Relaxed structures: NiAg8In5

Hydrostatic pressure was applied to NiAg8In5. The atoms and the lattice relaxed at each pressure.

NiAg8In5 (Amm2), at 5 GPa, relaxed in r2SCAN:
{"group": "Amm2", "cell": {"a": 4.555, "b": 3.051, "c": 35.602}, "sites": [["Ag", "2a", 0, 0, 0.243], ["Ag", "2a", 0, 0, 0.6711], ["Ag", "2a", 0, 0, 0.8141], ["Ag", "2a", 0, 0, 0.9461], ["Ag", "2b", 0.5, 0, 0.0467], ["Ag", "2b", 0.5, 0, 0.4736], ["Ag", "2b", 0.5, 0, 0.6195], ["Ag", "2b", 0.5, 0, 0.7628], ["In", "2a", 0, 0, 0.0982], ["In", "2a", 0, 0, 0.5181], ["In", "2b", 0.5, 0, 0.1928], ["In", "2b", 0.5, 0, 0.3314], ["In", "2b", 0.5, 0, 0.9024], ["Ni", "2a", 0, 0, 0.3803]]}

NiAg8In5 (Amm2), at 5 GPa, relaxed in PBEsol:
{"group": "Amm2", "cell": {"a": 4.522, "b": 3.028, "c": 35.173}, "sites": [["Ag", "2a", 0, 0, 0.2428], ["Ag", "2a", 0, 0, 0.6712], ["Ag", "2a", 0, 0, 0.8137], ["Ag", "2a", 0, 0, 0.9464], ["Ag", "2b", 0.5, 0, 0.0469], ["Ag", "2b", 0.5, 0, 0.4738], ["Ag", "2b", 0.5, 0, 0.6193], ["Ag", "2b", 0.5, 0, 0.7625], ["In", "2a", 0, 0, 0.0987], ["In", "2a", 0, 0, 0.5183], ["In", "2b", 0.5, 0, 0.1925], ["In", "2b", 0.5, 0, 0.3311], ["In", "2b", 0.5, 0, 0.9026], ["Ni", "2a", 0, 0, 0.3801]]}

NiAg8In5 (Amm2), at 10 GPa, relaxed in r2SCAN:
{"group": "Amm2", "cell": {"a": 4.515, "b": 3.007, "c": 35.043}, "sites": [["Ag", "2a", 0, 0, 0.0535], ["Ag", "2a", 0, 0, 0.1859], ["Ag", "2a", 0, 0, 0.3291], ["Ag", "2a", 0, 0, 0.7572], ["Ag", "2b", 0.5, 0, 0.2373], ["Ag", "2b", 0.5, 0, 0.3807], ["Ag", "2b", 0.5, 0, 0.5263], ["Ag", "2b", 0.5, 0, 0.9533], ["In", "2a", 0, 0, 0.4816], ["In", "2a", 0, 0, 0.9019], ["In", "2b", 0.5, 0, 0.0975], ["In", "2b", 0.5, 0, 0.6686], ["In", "2b", 0.5, 0, 0.8075], ["Ni", "2a", 0, 0, 0.6196]]}

NiAg8In5 (Amm2), at 10 GPa, relaxed in PBEsol:
{"group": "Amm2", "cell": {"a": 4.484, "b": 2.987, "c": 34.675}, "sites": [["Ag", "2a", 0, 0, 0.2427], ["Ag", "2a", 0, 0, 0.671], ["Ag", "2a", 0, 0, 0.8137], ["Ag", "2a", 0, 0, 0.9467], ["Ag", "2b", 0.5, 0, 0.0468], ["Ag", "2b", 0.5, 0, 0.4739], ["Ag", "2b", 0.5, 0, 0.6192], ["Ag", "2b", 0.5, 0, 0.7624], ["In", "2a", 0, 0, 0.0985], ["In", "2a", 0, 0, 0.5186], ["In", "2b", 0.5, 0, 0.1923], ["In", "2b", 0.5, 0, 0.3312], ["In", "2b", 0.5, 0, 0.9027], ["Ni", "2a", 0, 0, 0.3803]]}

NiAg8In5 (Amm2), at 20 GPa, relaxed in r2SCAN:
{"group": "Amm2", "cell": {"a": 4.449, "b": 2.94, "c": 34.214}, "sites": [["Ag", "2a", 0, 0, 0.2425], ["Ag", "2a", 0, 0, 0.6706], ["Ag", "2a", 0, 0, 0.814], ["Ag", "2a", 0, 0, 0.947], ["Ag", "2b", 0.5, 0, 0.0466], ["Ag", "2b", 0.5, 0, 0.4739], ["Ag", "2b", 0.5, 0, 0.6191], ["Ag", "2b", 0.5, 0, 0.7625], ["In", "2a", 0, 0, 0.098], ["In", "2a", 0, 0, 0.5189], ["In", "2b", 0.5, 0, 0.1921], ["In", "2b", 0.5, 0, 0.3315], ["In", "2b", 0.5, 0, 0.9027], ["Ni", "2a", 0, 0, 0.3806]]}

NiAg8In5 (Amm2), at 20 GPa, relaxed in PBEsol:
{"group": "Amm2", "cell": {"a": 4.421, "b": 2.923, "c": 33.927}, "sites": [["Ag", "2a", 0, 0, 0.2425], ["Ag", "2a", 0, 0, 0.6707], ["Ag", "2a", 0, 0, 0.8137], ["Ag", "2a", 0, 0, 0.9471], ["Ag", "2b", 0.5, 0, 0.0467], ["Ag", "2b", 0.5, 0, 0.474], ["Ag", "2b", 0.5, 0, 0.619], ["Ag", "2b", 0.5, 0, 0.7623], ["In", "2a", 0, 0, 0.0982], ["In", "2a", 0, 0, 0.519], ["In", "2b", 0.5, 0, 0.192], ["In", "2b", 0.5, 0, 0.3314], ["In", "2b", 0.5, 0, 0.9028], ["Ni", "2a", 0, 0, 0.3805]]}
